Relaxed structures: Sn6CGe5

In Sn6CGe5, one Ge atom in 10 (site 5 of 5) was replaced by N, Si or P. All runs used one cell of 24 atoms, in which the atoms and the lattice relaxed.

Sn6CGe5 (P1), relaxed in LDA (CP2K):
24
Lattice="-0.0053 -8.2415 0.0027 -2.4096 -4.1245 6.7791 -8.3719 -2.0636 -6.7582" pbc="T T T"
Ge -8.466 -10.308 -4.214
Ge -8.464 -6.187 -4.216
Ge -6.05 -6.181 -3.512
Ge -6.048 -2.061 -3.513
Ge -9.564 -12.368 -3.29
Ge -9.561 -8.247 -3.291
Ge -2.385 -8.242 -1.222
Ge -2.383 -4.121 -1.223
Sn -5.981 -10.306 -1
Sn -5.978 -6.186 -1.001
Ge -9.55 -12.37 -0.856
Ge -9.548 -8.249 -0.857
Sn -3.475 -6.18 -0.044
Sn -3.472 -2.059 -0.045
Sn -7.212 -12.366 0.123
Sn -7.21 -8.245 0.121
Sn -6.922 -12.368 2.801
Sn -3.82 -10.307 2.837
Sn -6.919 -8.247 2.8
Sn -3.817 -6.186 2.836
C -4.829 -12.368 3.553
C -4.826 -8.247 3.552
Sn -2.478 -8.245 6.681
Sn -2.475 -4.124 6.68

Si substituting for Ge (site 5 of 5) in Sn6CGe5 (P1), 1 in 10, relaxed in PBEsol (our DFT code):
24
Lattice="-0.0111 -8.3312 0.0022 -2.4397 -4.1706 6.8983 -8.4915 -2.0921 -6.8858" pbc="T T T"
Ge -8.609 -10.427 -4.31
Ge -8.538 -6.263 -4.294
Si -6.153 -6.252 -3.566
Ge -6.148 -2.087 -3.646
Ge -9.699 -12.519 -3.372
Ge -9.7 -8.334 -3.375
Ge -2.43 -8.328 -1.26
Ge -2.427 -4.173 -1.25
Sn -6.04 -10.419 -1.084
Sn -6.063 -6.261 -1.05
Ge -9.676 -12.509 -0.906
Ge -9.678 -8.35 -0.907
Sn -3.52 -6.251 -0.019
Sn -3.503 -2.078 -0.021
Sn -7.321 -12.483 0.137
Sn -7.324 -8.358 0.142
Sn -7.028 -12.472 2.881
Sn -3.894 -10.427 2.913
Sn -7.016 -8.377 2.886
Sn -3.901 -6.254 2.912
C -4.9 -12.495 3.613
C -4.886 -8.349 3.621
Sn -2.513 -8.338 6.804
Sn -2.507 -4.167 6.791

Si substituting for Ge (site 5 of 5) in Sn6CGe5 (P1), 1 in 10, relaxed in r2SCAN (our DFT code):
24
Lattice="-0.0036 -8.3805 0.0028 -2.4557 -4.1935 6.9229 -8.5004 -2.0964 -6.8895" pbc="T T T"
Ge -8.593 -10.48 -4.291
Ge -8.537 -6.289 -4.279
Ge -6.145 -2.095 -3.594
Si -6.145 -6.285 -3.547
Ge -9.701 -8.377 -3.359
Ge -9.694 -4.202 -3.358
Ge -2.423 -8.374 -1.253
Ge -2.421 -4.191 -1.246
Sn -6.074 -10.477 -1.039
Sn -6.084 -6.291 -1.034
Ge -9.703 -12.577 -0.884
Ge -9.705 -8.389 -0.887
Sn -3.529 -6.284 -0.039
Sn -3.52 -2.09 -0.043
Sn -7.338 -12.566 0.138
Sn -7.341 -8.39 0.141
Sn -7.058 -12.546 2.882
Sn -3.886 -10.483 2.906
Sn -7.052 -8.414 2.886
Sn -3.895 -6.284 2.904
C -4.915 -12.565 3.635
C -4.906 -8.393 3.64
Sn -2.516 -8.387 6.832
Sn -2.518 -4.195 6.822

Si substituting for Ge (site 5 of 5) in Sn6CGe5 (P1), 1 in 10, relaxed in HSE06 (our DFT code):
24
Lattice="-0.0003 -8.3645 0.0003 -2.4524 -4.1825 6.912 -8.4902 -2.0911 -6.8791" pbc="T T T"
Ge -8.577 -10.456 -4.29
Ge -8.521 -6.274 -4.277
Ge -6.13 -2.092 -3.582
Si -6.125 -6.275 -3.539
Ge -9.683 -8.357 -3.348
Ge -9.677 -4.19 -3.347
Ge -2.42 -8.358 -1.256
Ge -2.419 -4.182 -1.247
Sn -6.079 -10.453 -1.034
Sn -6.09 -6.276 -1.032
Ge -9.688 -12.547 -0.874
Ge -9.693 -8.367 -0.875
Sn -3.538 -6.272 -0.054
Sn -3.53 -2.086 -0.055
Sn -7.323 -12.541 0.141
Sn -7.328 -8.371 0.146
Sn -7.04 -12.52 2.875
Sn -3.871 -10.459 2.892
Sn -7.036 -8.394 2.882
Sn -3.882 -6.269 2.891
C -4.904 -12.54 3.618
C -4.897 -8.374 3.625
Sn -2.516 -8.368 6.82
Sn -2.52 -4.182 6.81

Si substituting for Ge (site 5 of 5) in Sn6CGe5 (P1), 1 in 10, relaxed in LDA (CP2K):
24
Lattice="-0.005 -8.2261 0.0021 -2.4069 -4.1162 6.7795 -8.3451 -2.0598 -6.7527" pbc="T T T"
Ge -8.442 -10.288 -4.213
Ge -8.388 -6.175 -4.201
Si -6.025 -6.17 -3.478
Ge -6.027 -2.057 -3.524
Ge -9.525 -12.351 -3.29
Ge -9.527 -8.224 -3.292
Ge -2.38 -8.224 -1.223
Ge -2.378 -4.117 -1.215
Sn -5.966 -10.284 -1.014
Sn -5.974 -6.176 -1.003
Ge -9.521 -12.343 -0.859
Ge -9.523 -8.234 -0.861
Sn -3.473 -6.172 -0.041
Sn -3.466 -2.055 -0.044
Sn -7.19 -12.334 0.127
Sn -7.193 -8.238 0.13
Sn -6.924 -12.317 2.806
Sn -3.809 -10.291 2.838
Sn -6.918 -8.258 2.81
Sn -3.817 -6.171 2.836
C -4.827 -12.336 3.553
C -4.817 -8.24 3.559
Sn -2.47 -8.23 6.688
Sn -2.47 -4.114 6.678

P substituting for Ge (site 5 of 5) in Sn6CGe5 (P1), 1 in 10, relaxed in PBEsol (our DFT code):
24
Lattice="-0.0012 -8.3642 0.0008 -2.456 -4.183 6.868 -8.5179 -2.0916 -6.8405" pbc="T T T"
Ge -8.651 -10.462 -4.262
Ge -8.578 -6.273 -4.221
P -6.116 -6.275 -3.555
Ge -6.185 -2.097 -3.604
Ge -9.737 -12.556 -3.322
Ge -9.741 -8.36 -3.341
Ge -2.43 -8.357 -1.243
Ge -2.438 -4.185 -1.23
Sn -6.012 -10.441 -1.059
Sn -6.062 -6.284 -1.037
Ge -9.729 -12.54 -0.862
Ge -9.753 -8.373 -0.879
Sn -3.51 -6.274 -0.01
Sn -3.487 -2.085 0.001
Sn -7.335 -12.505 0.076
Sn -7.367 -8.404 0.086
Sn -7.028 -12.551 2.823
Sn -7.015 -8.369 2.835
Sn -3.91 -10.467 2.916
Sn -3.934 -6.26 2.914
C -4.917 -12.522 3.599
C -4.901 -8.39 3.608
Sn -2.533 -12.543 6.773
Sn -2.535 -8.37 6.798

P substituting for Ge (site 5 of 5) in Sn6CGe5 (P1), 1 in 10, relaxed in r2SCAN (our DFT code):
24
Lattice="-0.0073 -8.4334 0.0014 -2.4667 -4.2199 6.8795 -8.5365 -2.1147 -6.8482" pbc="T T T"
Ge -8.649 -10.554 -4.253
Ge -8.595 -6.335 -4.222
Ge -6.185 -2.116 -3.554
P -6.126 -6.329 -3.549
Ge -9.754 -12.663 -3.323
Ge -9.756 -8.44 -3.338
Ge -2.444 -8.431 -1.237
Ge -2.436 -4.22 -1.226
Sn -6.078 -10.539 -1.009
Sn -6.086 -6.332 -1.027
Ge -9.778 -12.66 -0.861
Ge -9.784 -8.443 -0.873
Sn -3.52 -6.324 -0.037
Sn -3.515 -2.109 -0.031
Sn -7.382 -12.633 0.071
Sn -7.39 -8.453 0.078
Sn -7.066 -12.669 2.823
Sn -7.05 -8.435 2.834
Sn -3.914 -10.56 2.897
Sn -3.932 -6.318 2.895
C -4.939 -12.627 3.605
C -4.92 -8.468 3.614
Sn -2.551 -12.652 6.787
Sn -2.531 -8.437 6.802

P substituting for Ge (site 5 of 5) in Sn6CGe5 (P1), 1 in 10, relaxed in HSE06 (our DFT code):
24
Lattice="-0.0102 -8.4423 0.0026 -2.4607 -4.2262 6.8594 -8.5157 -2.1189 -6.8287" pbc="T T T"
Ge -8.626 -10.568 -4.243
Ge -8.566 -6.345 -4.213
P -6.104 -6.336 -3.539
Ge -6.163 -2.12 -3.529
Ge -9.732 -12.678 -3.315
Ge -9.734 -8.451 -3.329
Ge -2.448 -8.441 -1.234
Ge -2.434 -4.225 -1.224
Sn -6.077 -10.551 -0.984
Sn -6.075 -6.338 -1.023
Ge -9.757 -12.679 -0.851
Ge -9.758 -8.454 -0.862
Sn -3.514 -6.33 -0.042
Sn -3.509 -2.113 -0.038
Sn -7.361 -12.653 0.072
Sn -7.364 -8.456 0.08
Sn -7.051 -12.688 2.817
Sn -7.033 -8.446 2.83
Sn -3.915 -10.576 2.888
Sn -3.934 -6.326 2.887
C -4.933 -12.64 3.586
C -4.91 -8.482 3.594
Sn -2.55 -12.668 6.762
Sn -2.523 -8.447 6.776

P substituting for Ge (site 5 of 5) in Sn6CGe5 (P1), 1 in 10, relaxed in LDA (CP2K):
24
Lattice="-0.004 -8.2712 0.0009 -2.4179 -4.1375 6.7363 -8.3815 -2.0712 -6.7093" pbc="T T T"
Ge -8.497 -10.347 -4.171
Ge -8.456 -6.209 -4.141
P -6.004 -6.205 -3.485
Ge -6.067 -2.074 -3.483
Ge -9.581 -12.415 -3.252
Ge -9.585 -8.274 -3.267
Ge -2.393 -8.27 -1.208
Ge -2.39 -4.136 -1.2
Sn -5.964 -10.336 -0.983
Sn -5.971 -6.208 -0.998
Ge -9.591 -12.411 -0.829
Ge -9.597 -8.279 -0.842
Sn -3.46 -6.202 -0.041
Sn -3.459 -2.068 -0.031
Sn -7.226 -12.389 0.065
Sn -7.235 -8.29 0.069
Sn -6.924 -12.425 2.751
Sn -3.834 -10.353 2.829
Sn -6.913 -8.265 2.759
Sn -3.855 -6.194 2.824
C -4.842 -12.386 3.524
C -4.833 -8.298 3.532
Sn -2.496 -12.409 6.646
Sn -2.485 -8.273 6.663
